Relaxed structures: Al9In3N2

In Al9In3N2, every In atom was replaced by Ga, Y or Tl. Each began in the structure of Al9In3N2, and the atoms and the lattice relaxed within its symmetry.

Al9In3N2 (P-3m1), unstable to distortion according to a learned potential, relaxed in PBEsol+SOC (our DFT code):
{"group": "P-3m1", "cell": {"a": 6.097, "c": 7.526}, "sites": [["Al", "3e", 0, 0.5, 0], ["Al", "6i", 0.161, 0.3221, 0.3371], ["In", "1a", 0, 0, 0], ["In", "2d", "1/3", "2/3", 0.6354], ["N", "2d", "1/3", "2/3", 0.9299]]}

Al9In3N2 (P-3m1), unstable to distortion according to a learned potential, relaxed in r2SCAN+D3(BJ) (our DFT code):
{"group": "P-3m1", "cell": {"a": 6.068, "c": 7.489}, "sites": [["Al", "3e", 0, 0.5, 0], ["Al", "6i", 0.1609, 0.3219, 0.3388], ["In", "1a", 0, 0, 0], ["In", "2d", "1/3", "2/3", 0.637], ["N", "2d", "1/3", "2/3", 0.9313]]}

Al9In3N2 (P-3m1), unstable to distortion according to a learned potential, relaxed in HSEsol (our DFT code):
{"group": "P-3m1", "cell": {"a": 6.08, "c": 7.494}, "sites": [["Al", "3e", 0, 0.5, 0], ["Al", "6i", 0.162, 0.324, 0.3389], ["In", "1a", 0, 0, 0], ["In", "2d", "1/3", "2/3", 0.6399], ["N", "2d", "1/3", "2/3", 0.9327]]}

Al9Ga3N2 (P-3m1), unstable to distortion according to a learned potential, relaxed in PBEsol (VASP):
{"group": "P-3m1", "cell": {"a": 5.942, "c": 7.131}, "sites": [["Al", "3e", 0, 0.5, 0], ["Al", "6i", 0.1651, 0.3303, 0.3398], ["Ga", "1a", 0, 0, 0], ["Ga", "2d", "1/3", "2/3", 0.6321], ["N", "2d", "1/3", "2/3", 0.9069]]}

Al9Ga3N2 (P-3m1), unstable to distortion according to a learned potential, relaxed in PBEsol+SOC (our DFT code):
{"group": "P-3m1", "cell": {"a": 5.94, "c": 7.131}, "sites": [["Al", "3e", 0, 0.5, 0], ["Al", "6i", 0.1651, 0.3301, 0.3398], ["Ga", "1a", 0, 0, 0], ["Ga", "2d", "1/3", "2/3", 0.6321], ["N", "2d", "1/3", "2/3", 0.9071]]}

Al9Ga3N2 (P-3m1), unstable to distortion according to a learned potential, relaxed in r2SCAN+D3(BJ) (our DFT code):
{"group": "P-3m1", "cell": {"a": 5.898, "c": 7.102}, "sites": [["Al", "3e", 0, 0.5, 0], ["Al", "6i", 0.1656, 0.3312, 0.3417], ["Ga", "1a", 0, 0, 0], ["Ga", "2d", "1/3", "2/3", 0.6339], ["N", "2d", "1/3", "2/3", 0.9081]]}

Al9Ga3N2 (P-3m1), unstable to distortion according to a learned potential, relaxed in HSEsol (our DFT code):
{"group": "P-3m1", "cell": {"a": 5.938, "c": 7.087}, "sites": [["Al", "3e", 0, 0.5, 0], ["Al", "6i", 0.1667, 0.3333, 0.3415], ["Ga", "1a", 0, 0, 0], ["Ga", "2d", "1/3", "2/3", 0.6379], ["N", "2d", "1/3", "2/3", 0.9116]]}

Al9Ga3N2 (P-3m1), unstable to distortion according to a learned potential, relaxed in HSE06 (our DFT code):
{"group": "P-3m1", "cell": {"a": 5.974, "c": 7.129}, "sites": [["Al", "3e", 0, 0.5, 0], ["Al", "6i", 0.1667, 0.3334, 0.3419], ["Ga", "1a", 0, 0, 0], ["Ga", "2d", "1/3", "2/3", 0.6387], ["N", "2d", "1/3", "2/3", 0.9132]]}

Al9Y3N2 (P-3m1), unstable to distortion according to a learned potential, relaxed in PBEsol (VASP):
{"group": "P-3m1", "cell": {"a": 6.27, "c": 7.49}, "sites": [["Al", "3e", 0, 0.5, 0], ["Al", "6i", 0.1565, 0.3131, 0.3332], ["N", "2d", "1/3", "2/3", 0.9497], ["Y", "1a", 0, 0, 0], ["Y", "2d", "1/3", "2/3", 0.6525]]}

Al9Y3N2 (P-3m1), unstable to distortion according to a learned potential, relaxed in PBEsol+SOC (our DFT code):
{"group": "P-3m1", "cell": {"a": 6.269, "c": 7.491}, "sites": [["Al", "3e", 0, 0.5, 0], ["Al", "6i", 0.1565, 0.3131, 0.3332], ["N", "2d", "1/3", "2/3", 0.9498], ["Y", "1a", 0, 0, 0], ["Y", "2d", "1/3", "2/3", 0.6526]]}

Al9Y3N2 (P-3m1), unstable to distortion according to a learned potential, relaxed in r2SCAN+D3(BJ) (our DFT code):
{"group": "P-3m1", "cell": {"a": 6.264, "c": 7.502}, "sites": [["Al", "3e", 0, 0.5, 0], ["Al", "6i", 0.1551, 0.3102, 0.3344], ["N", "2d", "1/3", "2/3", 0.9505], ["Y", "1a", 0, 0, 0], ["Y", "2d", "1/3", "2/3", 0.6529]]}

Al9Y3N2 (P-3m1), unstable to distortion according to a learned potential, relaxed in HSEsol (our DFT code):
{"group": "P-3m1", "cell": {"a": 6.261, "c": 7.485}, "sites": [["Al", "3e", 0, 0.5, 0], ["Al", "6i", 0.1561, 0.3121, 0.333], ["N", "2d", "1/3", "2/3", 0.9509], ["Y", "1a", 0, 0, 0], ["Y", "2d", "1/3", "2/3", 0.6548]]}

Al9Y3N2 (P-3m1), unstable to distortion according to a learned potential, relaxed in HSE06 (our DFT code):
{"group": "P-3m1", "cell": {"a": 6.301, "c": 7.525}, "sites": [["Al", "3e", 0, 0.5, 0], ["Al", "6i", 0.1554, 0.3108, 0.3333], ["N", "2d", "1/3", "2/3", 0.951], ["Y", "1a", 0, 0, 0], ["Y", "2d", "1/3", "2/3", 0.6546]]}

Al9Tl3N2 (P-3m1), unstable to distortion according to a learned potential, relaxed in PBEsol (VASP):
{"group": "P-3m1", "cell": {"a": 6.138, "c": 7.777}, "sites": [["Al", "3e", 0, 0.5, 0], ["Al", "6i", 0.1571, 0.3142, 0.3351], ["N", "2d", "1/3", "2/3", 0.9416], ["Tl", "1a", 0, 0, 0], ["Tl", "2d", "1/3", "2/3", 0.6272]]}

Al9Tl3N2 (P-3m1), unstable to distortion according to a learned potential, relaxed in PBEsol+SOC (our DFT code):
{"group": "P-3m1", "cell": {"a": 6.115, "c": 7.783}, "sites": [["Al", "3e", 0, 0.5, 0], ["Al", "6i", 0.1578, 0.3157, 0.3348], ["N", "2d", "1/3", "2/3", 0.9394], ["Tl", "1a", 0, 0, 0], ["Tl", "2d", "1/3", "2/3", 0.6263]]}

Al9Tl3N2 (P-3m1), unstable to distortion according to a learned potential, relaxed in r2SCAN+D3(BJ) (our DFT code):
{"group": "P-3m1", "cell": {"a": 6.105, "c": 7.768}, "sites": [["Al", "3e", 0, 0.5, 0], ["Al", "6i", 0.1561, 0.3122, 0.3372], ["N", "2d", "1/3", "2/3", 0.9422], ["Tl", "1a", 0, 0, 0], ["Tl", "2d", "1/3", "2/3", 0.6271]]}

Al9Tl3N2 (P-3m1), unstable to distortion according to a learned potential, relaxed in HSEsol (our DFT code):
{"group": "P-3m1", "cell": {"a": 6.105, "c": 7.771}, "sites": [["Al", "3e", 0, 0.5, 0], ["Al", "6i", 0.1571, 0.3141, 0.3373], ["N", "2d", "1/3", "2/3", 0.9429], ["Tl", "1a", 0, 0, 0], ["Tl", "2d", "1/3", "2/3", 0.6307]]}

Al9Tl3N2 (P-3m1), unstable to distortion according to a learned potential, relaxed in HSE06 (our DFT code):
{"group": "P-3m1", "cell": {"a": 6.149, "c": 7.867}, "sites": [["Al", "3e", 0, 0.5, 0], ["Al", "6i", 0.1561, 0.3123, 0.338], ["N", "2d", "1/3", "2/3", 0.9475], ["Tl", "1a", 0, 0, 0], ["Tl", "2d", "1/3", "2/3", 0.6309]]}

Al9Y3N2 (P-3m1), held on the lattice of Al9In3N2, relaxed in r2SCAN (our DFT code):
{"group": "P-3m1", "cell": {"a": 6.096, "c": 7.543}, "sites": [["Al", "3e", 0, 0.5, 0], ["Al", "6i", 0.1581, 0.3162, 0.3339], ["N", "2d", "1/3", "2/3", 0.9451], ["Y", "1a", 0, 0, 0], ["Y", "2d", "1/3", "2/3", 0.6516]]}

Al9Y3N2 (P-3m1), held on the lattice of Al9In3N2, relaxed in PBEsol (VASP):
{"group": "P-3m1", "cell": {"a": 6.1, "c": 7.526}, "sites": [["Al", "3e", 0, 0.5, 0], ["Al", "6i", 0.1588, 0.3176, 0.3328], ["N", "2d", "1/3", "2/3", 0.943], ["Y", "1a", 0, 0, 0], ["Y", "2d", "1/3", "2/3", 0.6502]]}

Al9Y3N2 (P-3m1), held on the lattice of Al9In3N2, relaxed in PBEsol+SOC (our DFT code):
{"group": "P-3m1", "cell": {"a": 6.097, "c": 7.527}, "sites": [["Al", "3e", 0, 0.5, 0], ["Al", "6i", 0.1588, 0.3177, 0.3328], ["N", "2d", "1/3", "2/3", 0.9431], ["Y", "1a", 0, 0, 0], ["Y", "2d", "1/3", "2/3", 0.6504]]}

Al9Y3N2 (P-3m1), held on the lattice of Al9In3N2, relaxed in r2SCAN+D3(BJ) (our DFT code):
{"group": "P-3m1", "cell": {"a": 6.068, "c": 7.489}, "sites": [["Al", "3e", 0, 0.5, 0], ["Al", "6i", 0.1582, 0.3164, 0.3336], ["N", "2d", "1/3", "2/3", 0.9451], ["Y", "1a", 0, 0, 0], ["Y", "2d", "1/3", "2/3", 0.6509]]}

Al9Y3N2 (P-3m1), held on the lattice of Al9In3N2, relaxed in HSEsol (our DFT code):
{"group": "P-3m1", "cell": {"a": 6.079, "c": 7.495}, "sites": [["Al", "3e", 0, 0.5, 0], ["Al", "6i", 0.1587, 0.3174, 0.3326], ["N", "2d", "1/3", "2/3", 0.9455], ["Y", "1a", 0, 0, 0], ["Y", "2d", "1/3", "2/3", 0.6529]]}

Al9Y3N2 (P-3m1), held on the lattice of Al9In3N2, relaxed in HSE06 (our DFT code):
{"group": "P-3m1", "cell": {"a": 6.115, "c": 7.559}, "sites": [["Al", "3e", 0, 0.5, 0], ["Al", "6i", 0.1585, 0.3169, 0.3327], ["N", "2d", "1/3", "2/3", 0.9456], ["Y", "1a", 0, 0, 0], ["Y", "2d", "1/3", "2/3", 0.6531]]}
